Relaxed structures: Ti4Nb3VN8

In Ti4Nb3VN8, one Ti atom in 12 (site 3 of 4) was replaced by Zr or Mo. All runs used one cell of 48 atoms, in which the atoms and the lattice relaxed.

Ti4Nb3VN8 (Cm), relaxed in r2SCAN:
{"group": "Cm", "cell": {"a": 10.031, "b": 3.015, "c": 10.634, "beta": 100.55}, "sites": [["N", "2a", 0.1193, 0.5, 0.9459], ["N", "2a", 0.1204, 0, 0.6817], ["N", "2a", 0.1239, 0, 0.1833], ["N", "2a", 0.125, 0.5, 0.4391], ["N", "2a", 0.3725, 0, 0.5783], ["N", "2a", 0.3756, 0, 0.0622], ["N", "2a", 0.3787, 0.5, 0.2968], ["N", "2a", 0.3792, 0.5, 0.8114], ["Nb", "2a", 0.24, 0, 0.8728], ["Nb", "2a", 0.2581, 0, 0.3752], ["Nb", "2a", 0.4863, 0.5, 0.4933], ["Ti", "2a", 0.0032, 0.5, 0.2474], ["Ti", "2a", 0.2499, 0.5, 0.1258], ["Ti", "2a", 0.2531, 0.5, 0.6331], ["Ti", "2a", 0.4966, 0.5, 0.9946], ["V", "2a", 0.0183, 0.5, 0.7591]]}

Ti4Nb3VN8 (Cm), relaxed in PBEsol:
{"group": "Cm", "cell": {"a": 9.984, "b": 3.0, "c": 10.504, "beta": 100.39}, "sites": [["N", "2a", 0.1197, 0.5, 0.9425], ["N", "2a", 0.1203, 0, 0.6842], ["N", "2a", 0.1241, 0, 0.1833], ["N", "2a", 0.1246, 0.5, 0.4389], ["N", "2a", 0.3713, 0, 0.5767], ["N", "2a", 0.3764, 0, 0.0626], ["N", "2a", 0.3789, 0.5, 0.3001], ["N", "2a", 0.3807, 0.5, 0.8105], ["Nb", "2a", 0.2443, 0, 0.8735], ["Nb", "2a", 0.2552, 0, 0.3741], ["Nb", "2a", 0.4898, 0.5, 0.4967], ["Ti", "2a", 0.0019, 0.5, 0.2462], ["Ti", "2a", 0.2501, 0.5, 0.1253], ["Ti", "2a", 0.2513, 0.5, 0.6317], ["Ti", "2a", 0.4985, 0.5, 0.9966], ["V", "2a", 0.013, 0.5, 0.7569]]}

Ti4Nb3VN8 (Cm), relaxed in r2SCAN+SOC:
{"group": "Cm", "cell": {"a": 10.031, "b": 3.016, "c": 10.633, "beta": 100.56}, "sites": [["N", "2a", 0.1193, 0.5, 0.9457], ["N", "2a", 0.1206, 0, 0.6818], ["N", "2a", 0.1241, 0, 0.1834], ["N", "2a", 0.1248, 0.5, 0.4389], ["N", "2a", 0.3725, 0, 0.5785], ["N", "2a", 0.3757, 0, 0.0622], ["N", "2a", 0.3787, 0.5, 0.297], ["N", "2a", 0.3792, 0.5, 0.8114], ["Nb", "2a", 0.2401, 0, 0.8728], ["Nb", "2a", 0.2582, 0, 0.3754], ["Nb", "2a", 0.4864, 0.5, 0.4936], ["Ti", "2a", 0.003, 0.5, 0.2472], ["Ti", "2a", 0.2498, 0.5, 0.1256], ["Ti", "2a", 0.253, 0.5, 0.6327], ["Ti", "2a", 0.4967, 0.5, 0.9948], ["V", "2a", 0.0179, 0.5, 0.7591]]}

Ti4Nb3VN8 (Cm), relaxed in HSE06:
{"group": "Cm", "cell": {"a": 9.944, "b": 2.996, "c": 10.619, "beta": 100.62}, "sites": [["N", "2a", 0.1196, 0.5, 0.9501], ["N", "2a", 0.1214, 0, 0.6797], ["N", "2a", 0.1229, 0, 0.1816], ["N", "2a", 0.1251, 0.5, 0.4414], ["N", "2a", 0.3735, 0, 0.5774], ["N", "2a", 0.375, 0, 0.0614], ["N", "2a", 0.3775, 0.5, 0.8121], ["N", "2a", 0.3799, 0.5, 0.2961], ["Nb", "2a", 0.2331, 0, 0.8713], ["Nb", "2a", 0.2576, 0, 0.3742], ["Nb", "2a", 0.4841, 0.5, 0.4915], ["Ti", "2a", 0.0076, 0.5, 0.2505], ["Ti", "2a", 0.2513, 0.5, 0.1294], ["Ti", "2a", 0.2537, 0.5, 0.6287], ["Ti", "2a", 0.4951, 0.5, 0.9932], ["V", "2a", 0.0226, 0.5, 0.7613]]}

Zr substituting for Ti (site 3 of 4) in Ti4Nb3VN8 (Cm), 1 in 12, relaxed in r2SCAN:
48
Lattice="5.0376 4.5467 -0.0341 -5.0376 4.5467 0.0341 -1.9024 0 10.4944" pbc="T T T"
Ti 0.03 3.012 0.103
Ti -5.021 4.547 0.107
Ti 0.03 6.082 0.103
N -1.323 1.526 0.605
N -1.271 4.547 0.585
N -1.323 7.567 0.605
Nb -2.665 3.075 1.344
Nb 2.375 4.547 1.325
Nb -2.665 6.019 1.344
N 0.874 3.014 1.971
N -4.173 4.547 2.007
N 0.874 6.08 1.971
V -0.62 1.377 2.529
V -0.656 4.547 2.544
V -0.62 7.716 2.529
N -1.793 2.991 3.312
N 3.182 4.547 3.343
N -1.793 6.103 3.312
Ti 1.777 3.029 3.83
Ti 1.777 6.065 3.83
Ti -3.21 4.547 3.875
N 0.488 1.505 4.401
N 0.484 4.547 4.39
N 0.488 7.589 4.401
Nb -0.813 3.027 5.278
Nb -5.867 4.547 5.349
Nb -0.813 6.066 5.278
N -2.343 4.547 5.812
N -2.322 1.522 5.896
N -2.322 7.572 5.896
Nb -3.816 3.024 6.544
Nb 1.25 4.547 6.51
Nb -3.816 6.07 6.544
N -0.083 2.986 7.358
N -5.136 4.547 7.407
N -0.083 6.108 7.358
Ti -1.466 1.471 7.901
Zr -1.485 4.547 7.892
Ti -1.466 7.622 7.901
N 2.222 4.547 8.54
N -2.845 2.982 8.602
N -2.845 6.111 8.602
Ti 0.884 3.017 9.181
Ti -4.227 4.547 9.242
Ti 0.884 6.076 9.181
N -0.546 1.52 9.837
N -0.546 7.573 9.837
N -0.525 4.547 9.881

Zr substituting for Ti (site 3 of 4) in Ti4Nb3VN8 (Cm), 1 in 12, relaxed in PBEsol:
48
Lattice="5.0109 4.5183 -0.0207 -5.0109 4.5183 0.0207 -1.8653 0 10.3758" pbc="T T T"
Ti 0.001 2.999 0.078
Ti -5.003 4.518 0.068
Ti 0.001 6.038 0.078
N -1.321 1.505 0.617
N -1.301 4.518 0.602
N -1.321 7.532 0.617
Nb -2.685 3.029 1.32
Nb 2.326 4.518 1.316
Nb -2.685 6.007 1.32
N 0.849 2.995 1.968
N -4.157 4.518 1.973
N 0.849 6.042 1.968
V -0.574 1.412 2.516
V -0.567 4.518 2.513
V -0.574 7.624 2.516
N -1.771 2.988 3.257
N 3.193 4.518 3.288
N -1.771 6.049 3.257
Ti 1.797 3.012 3.821
Ti -3.186 4.518 3.827
Ti 1.797 6.024 3.821
N 0.504 1.498 4.371
N 0.502 4.518 4.375
N 0.504 7.539 4.371
Nb -0.824 3.007 5.193
Nb -5.84 4.518 5.247
Nb -0.824 6.03 5.193
N -2.308 4.518 5.738
N -2.287 1.511 5.823
N -2.287 7.525 5.823
Nb -3.74 3.011 6.478
Nb 1.301 4.518 6.463
Nb -3.74 6.026 6.478
N -0.052 2.964 7.242
N -0.052 6.072 7.242
N -5.091 4.518 7.281
Ti -1.431 1.471 7.824
Zr -1.443 4.518 7.804
Ti -1.431 7.565 7.824
N -2.812 2.964 8.502
N 2.233 4.518 8.461
N -2.812 6.072 8.502
Ti 0.888 3.004 9.086
Ti -4.176 4.518 9.119
Ti 0.888 6.032 9.086
N -0.524 1.511 9.726
N -0.524 7.525 9.726
N -0.507 4.518 9.779

Zr substituting for Ti (site 3 of 4) in Ti4Nb3VN8 (Cm), 1 in 12, relaxed in r2SCAN+SOC:
48
Lattice="5.0367 4.5468 -0.0348 -5.0367 4.5468 0.0348 -1.9036 0 10.4961" pbc="T T T"
Ti 0.028 3.011 0.101
Ti -5.02 4.547 0.102
Ti 0.028 6.083 0.101
N -1.322 1.525 0.607
N -1.27 4.547 0.585
N -1.322 7.568 0.607
Nb -2.665 3.075 1.345
Nb 2.375 4.547 1.326
Nb -2.665 6.019 1.345
N 0.874 3.015 1.97
N -4.174 4.547 2.008
N 0.874 6.079 1.97
V -0.619 1.382 2.529
V -0.657 4.547 2.545
V -0.619 7.712 2.529
N -1.795 2.992 3.314
N 3.182 4.547 3.343
N -1.795 6.102 3.314
Ti 1.775 3.029 3.834
Ti 1.775 6.065 3.834
Ti -3.21 4.547 3.876
N 0.488 1.504 4.4
N 0.485 4.547 4.389
N 0.488 7.589 4.4
Nb -0.812 3.028 5.276
Nb -5.866 4.547 5.349
Nb -0.812 6.065 5.276
N -2.343 4.547 5.815
N -2.321 1.523 5.898
N -2.321 7.571 5.898
Nb -3.817 3.022 6.544
Nb 1.251 4.547 6.51
Nb -3.817 6.071 6.544
N -0.085 2.986 7.358
N -5.135 4.547 7.408
N -0.085 6.108 7.358
Ti -1.467 1.47 7.905
Zr -1.486 4.547 7.894
Ti -1.467 7.623 7.905
N 2.219 4.547 8.542
N -2.846 2.982 8.603
N -2.846 6.111 8.603
Ti 0.882 3.016 9.185
Ti -4.229 4.547 9.245
Ti 0.882 6.078 9.185
N -0.548 1.521 9.838
N -0.548 7.572 9.838
N -0.527 4.547 9.883

Zr substituting for Ti (site 3 of 4) in Ti4Nb3VN8 (Cm), 1 in 12, relaxed in HSE06:
48
Lattice="4.9901 4.5202 -0.0385 -4.9901 4.5202 0.0385 -1.8937 0 10.4887" pbc="T T T"
Ti 0.031 2.993 0.118
Ti -4.957 4.52 0.129
Ti 0.031 6.047 0.118
N -1.302 1.508 0.548
N -1.274 4.52 0.537
N -1.302 7.533 0.548
Nb 2.418 4.52 1.329
Nb -2.568 3.035 1.368
Nb -2.568 6.006 1.368
N 0.875 3.008 1.963
N -4.126 4.52 1.996
N 0.875 6.033 1.963
V -0.679 1.465 2.507
V -0.673 4.52 2.502
V -0.679 7.575 2.507
N 3.168 4.52 3.335
N -1.804 3.012 3.353
N -1.804 6.029 3.353
Ti 1.776 3.025 3.863
Ti -3.246 4.52 3.925
Ti 1.776 6.015 3.863
N 0.474 1.508 4.404
N 0.471 4.52 4.407
N 0.474 7.532 4.404
Nb -0.779 3.002 5.301
Nb -0.779 6.039 5.301
Nb -5.789 4.52 5.363
N -2.311 4.52 5.793
N -2.301 1.51 5.867
N -2.301 7.53 5.867
Nb 1.23 4.52 6.526
Nb -3.777 3.008 6.555
Nb -3.777 6.033 6.555
N -0.104 2.96 7.362
N -5.104 4.52 7.413
N -0.104 6.08 7.362
Ti -1.504 1.459 7.855
Zr -1.501 4.52 7.88
Ti -1.504 7.581 7.855
N -2.823 2.964 8.611
N 2.199 4.52 8.555
N -2.823 6.077 8.611
Ti 0.858 2.999 9.13
Ti 0.858 6.042 9.13
Ti -4.212 4.52 9.2
N -0.546 1.512 9.845
N -0.546 7.528 9.845
N -0.533 4.52 9.881

Mo substituting for Ti (site 3 of 4) in Ti4Nb3VN8 (Cm), 1 in 12, relaxed in r2SCAN:
48
Lattice="5.0102 4.5368 -0.0268 -5.0102 4.5368 0.0268 -1.8771 0 10.4736" pbc="T T T"
Ti 0.026 3.031 0.063
Ti -4.991 4.537 0.093
Ti 0.026 6.043 0.063
N -1.302 1.515 0.583
N -1.294 4.537 0.562
N -1.302 7.558 0.583
Nb -2.636 3.036 1.34
Nb 2.377 4.537 1.342
Nb -2.636 6.038 1.34
N 0.859 3.02 1.971
N -4.173 4.537 1.979
N 0.859 6.054 1.971
V -0.643 1.505 2.536
V -0.654 4.537 2.521
V -0.643 7.569 2.536
N -1.811 3.022 3.338
N 3.209 4.537 3.334
N -1.811 6.051 3.338
Ti 1.786 3.033 3.842
Ti -3.266 4.537 3.794
Ti 1.786 6.041 3.842
N 0.482 4.537 4.409
N 0.479 1.522 4.452
N 0.479 7.552 4.452
Nb -0.827 3.044 5.3
Nb -0.827 6.03 5.3
Nb -5.833 4.537 5.37
N -2.296 4.537 5.716
N -2.317 1.527 5.896
N -2.317 7.546 5.896
Nb 1.246 4.537 6.539
Nb -3.68 3.13 6.582
Nb -3.68 5.944 6.582
N -0.042 2.953 7.327
N -0.042 6.121 7.327
N -5.138 4.537 7.405
Mo -1.483 4.537 7.778
Ti -1.451 1.511 7.887
Ti -1.451 7.562 7.887
N 2.238 4.537 8.543
N -2.784 2.99 8.592
N -2.784 6.083 8.592
Ti -4.13 4.537 9.148
Ti 0.845 3.057 9.154
Ti 0.845 6.017 9.154
N -0.514 1.512 9.816
N -0.521 4.537 9.816
N -0.514 7.562 9.816

Mo substituting for Ti (site 3 of 4) in Ti4Nb3VN8 (Cm), 1 in 12, relaxed in PBEsol:
48
Lattice="4.985 4.5134 -0.0204 -4.985 4.5134 0.0204 -1.855 0 10.3479" pbc="T T T"
Ti 0.007 3.011 0.042
Ti -4.98 4.513 0.048
Ti 0.007 6.015 0.042
N -1.295 1.507 0.613
N -1.303 4.513 0.607
N -1.295 7.519 0.613
Nb -2.673 3.008 1.313
Nb 2.331 4.513 1.317
Nb -2.673 6.019 1.313
N 0.846 3.02 1.958
N -4.172 4.513 1.957
N 0.846 6.007 1.958
V -0.572 1.553 2.526
V -0.587 4.513 2.536
V -0.572 7.474 2.526
N -1.805 3.019 3.275
N 3.227 4.513 3.25
N -1.805 6.007 3.275
Ti 1.803 3.012 3.816
Ti -3.238 4.513 3.758
Ti 1.803 6.015 3.816
N 0.492 1.508 4.398
N 0.505 4.513 4.379
N 0.492 7.519 4.398
Nb -0.838 3.016 5.189
Nb -5.826 4.513 5.248
Nb -0.838 6.011 5.189
N -2.278 4.513 5.69
N -2.289 1.518 5.822
N -2.289 7.509 5.822
Nb -3.651 3.079 6.495
Nb 1.287 4.513 6.478
Nb -3.651 5.948 6.495
N -0.047 2.958 7.215
N -0.047 6.069 7.215
N -5.089 4.513 7.269
Mo -1.469 4.513 7.726
Ti -1.423 1.499 7.809
Ti -1.423 7.528 7.809
N 2.233 4.513 8.447
N -2.772 2.971 8.482
N -2.772 6.055 8.482
Ti -4.098 4.513 9.041
Ti 0.852 3.04 9.065
Ti 0.852 5.987 9.065
N -0.502 1.504 9.694
N -0.518 4.513 9.695
N -0.502 7.523 9.694

Mo substituting for Ti (site 3 of 4) in Ti4Nb3VN8 (Cm), 1 in 12, relaxed in r2SCAN+SOC:
48
Lattice="5.0104 4.5363 -0.027 -5.0104 4.5363 0.027 -1.8776 0 10.4749" pbc="T T T"
Ti 0.026 3.031 0.061
Ti -4.993 4.536 0.092
Ti 0.026 6.041 0.061
N -1.3 1.514 0.583
N -1.296 4.536 0.565
N -1.3 7.559 0.583
Nb -2.635 3.031 1.341
Nb 2.375 4.536 1.342
Nb -2.635 6.042 1.341
N 0.859 3.02 1.972
N -4.171 4.536 1.978
N 0.859 6.052 1.972
V -0.64 1.515 2.535
V -0.653 4.536 2.524
V -0.64 7.557 2.535
N -1.815 3.024 3.34
N 3.212 4.536 3.331
N -1.815 6.049 3.34
Ti 1.787 3.033 3.844
Ti -3.27 4.536 3.799
Ti 1.787 6.04 3.844
N 0.483 4.536 4.408
N 0.478 1.522 4.451
N 0.478 7.551 4.451
Nb -0.827 3.043 5.3
Nb -0.827 6.029 5.3
Nb -5.833 4.536 5.368
N -2.297 4.536 5.717
N -2.317 1.528 5.898
N -2.317 7.545 5.898
Nb 1.246 4.536 6.539
Nb -3.683 3.129 6.582
Nb -3.683 5.944 6.582
N -0.043 2.953 7.327
N -0.043 6.12 7.327
N -5.139 4.536 7.405
Mo -1.483 4.536 7.778
Ti -1.449 1.511 7.889
Ti -1.449 7.562 7.889
N 2.238 4.536 8.543
N -2.785 2.99 8.592
N -2.785 6.082 8.592
Ti 0.845 3.057 9.156
Ti -4.131 4.536 9.152
Ti 0.845 6.016 9.156
N -0.514 1.512 9.819
N -0.523 4.536 9.817
N -0.514 7.561 9.819
